Relaxed structures: CdH2O2

Sheets with different numbers of (0001) layers were taken from layered CdH2O2, stacked as in the bulk. Each sheet stands free in vacuum, and its atoms and in-plane lattice relaxed.

CdH2O2 (P-3m1), relaxed in optB88-vdW (CP2K):
{"group": "P-3m1", "cell": {"a": 3.579, "c": 4.63}, "sites": [["Cd", "1a", 0, 0, 0], ["H", "2d", "1/3", "2/3", 0.4506], ["O", "2d", "1/3", "2/3", 0.2393]]}

A sheet of CdH2O2 (P-3m1), 1 layer, relaxed in r2SCAN+rVV10 (VASP):
5
Lattice="3.5038 0 0 -1.7519 3.0344 0 0 0 17.1783" pbc="T T F"
H 1.752 1.011 6.514
O 1.752 1.011 7.477
Cd 0 0 8.589
O 0 2.023 9.701
H 0 2.023 10.664

A sheet of CdH2O2 (P-3m1), 1 layer, relaxed in optB88-vdW (CP2K):
5
Lattice="3.573 0 0 -1.7865 3.0943 0 0 0 17.1783" pbc="T T F"
H 1.787 1.031 6.512
O 1.787 1.031 7.484
Cd 0 0 8.589
O 0 2.063 9.694
H 0 2.063 10.666

A sheet of CdH2O2 (P-3m1), 2 layers, relaxed in r2SCAN+rVV10 (VASP):
10
Lattice="3.5055 0 0 -1.7528 3.0359 0 0 0 21.7883" pbc="T T F"
H 1.753 1.012 6.525
O 1.753 1.012 7.489
Cd 0 0 8.599
O 0 2.024 9.715
H 0 2.024 10.684
H 1.753 1.012 11.104
O 1.753 1.012 12.073
Cd 0 0 13.189
O 0 2.024 14.3
H 0 2.024 15.263

A sheet of CdH2O2 (P-3m1), 2 layers, relaxed in optB88-vdW (CP2K):
10
Lattice="3.5748 0 0 -1.7874 3.0958 0 0 0 21.7883" pbc="T T F"
H 1.787 1.032 6.492
O 1.787 1.032 7.464
Cd 0 0 8.569
O 0 2.064 9.678
H 0 2.064 10.656
H 1.787 1.032 11.133
O 1.787 1.032 12.111
Cd 0 0 13.22
O 0 2.064 14.325
H 0 2.064 15.297

A sheet of CdH2O2 (P-3m1), 3 layers, relaxed in r2SCAN+rVV10 (VASP):
15
Lattice="3.5056 0 0 -1.7528 3.036 0 0 0 26.3984" pbc="T T F"
H 1.753 1.012 6.536
O 1.753 1.012 7.499
Cd 0 0 8.61
O 0 2.024 9.726
H 0 2.024 10.695
H 1.753 1.012 11.114
O 1.753 1.012 12.083
Cd 0 0 13.199
O 0 2.024 14.315
H 0 2.024 15.284
H 1.753 1.012 15.703
O 1.753 1.012 16.672
Cd 0 0 17.788
O 0 2.024 18.899
H 0 2.024 19.862

A sheet of CdH2O2 (P-3m1), 3 layers, relaxed in optB88-vdW (CP2K):
15
Lattice="3.5747 0 0 -1.7873 3.0958 0 0 0 26.3984" pbc="T T F"
H 1.787 1.032 6.487
O 1.787 1.032 7.459
Cd 0 0 8.562
O 0 2.064 9.671
H 0 2.064 10.65
H 1.787 1.032 11.105
O 1.787 1.032 12.083
Cd 0 0 13.199
O 0 2.064 14.315
H 0 2.064 15.293
H 1.787 1.032 15.749
O 1.787 1.032 16.727
Cd 0 0 17.836
O 0 2.064 18.939
H 0 2.064 19.911

A sheet of CdH2O2 (P-3m1), 4 layers, relaxed in r2SCAN+rVV10 (VASP):
20
Lattice="3.5044 0 0 -1.7522 3.0349 0 0 0 31.0084" pbc="T T F"
H 1.752 1.012 6.524
O 1.752 1.012 7.487
Cd 0 0 8.598
O 0 2.023 9.716
H 0 2.023 10.685
H 1.752 1.012 11.117
O 1.752 1.012 12.086
Cd 0 0 13.203
O 0 2.023 14.321
H 0 2.023 15.29
H 1.752 1.012 15.718
O 1.752 1.012 16.687
Cd 0 0 17.805
O 0 2.023 18.922
H 0 2.023 19.891
H 1.752 1.012 20.323
O 1.752 1.012 21.292
Cd 0 0 22.41
O 0 2.023 23.521
H 0 2.023 24.485

A sheet of CdH2O2 (P-3m1), 4 layers, relaxed in rev-vdW-DF2 (VASP):
20
Lattice="3.5435 0 0 -1.7718 3.0688 0 0 0 31.0084" pbc="T T F"
H 1.772 1.023 6.496
O 1.772 1.023 7.469
Cd 0 0 8.574
O 0 2.046 9.687
H 0 2.046 10.666
H 1.772 1.023 11.105
O 1.772 1.023 12.084
Cd 0 0 13.196
O 0 2.046 14.307
H 0 2.046 15.287
H 1.772 1.023 15.722
O 1.772 1.023 16.701
Cd 0 0 17.813
O 0 2.046 18.924
H 0 2.046 19.903
H 1.772 1.023 20.343
O 1.772 1.023 21.322
Cd 0 0 22.435
O 0 2.046 23.54
H 0 2.046 24.513

A sheet of CdH2O2 (P-3m1), 4 layers, relaxed in optB88-vdW (CP2K):
20
Lattice="3.5792 0 0 -1.7896 3.0997 0 0 0 31.0084" pbc="T T F"
H 1.79 1.033 6.532
O 1.79 1.033 7.504
Cd 0 0 8.604
O 0 2.066 9.712
H 0 2.066 10.691
H 1.79 1.033 11.117
O 1.79 1.033 12.096
Cd 0 0 13.201
O 0 2.066 14.307
H 0 2.066 15.286
H 1.79 1.033 15.723
O 1.79 1.033 16.701
Cd 0 0 17.807
O 0 2.066 18.913
H 0 2.066 19.891
H 1.79 1.033 20.318
O 1.79 1.033 21.296
Cd 0 0 22.404
O 0 2.066 23.504
H 0 2.066 24.476
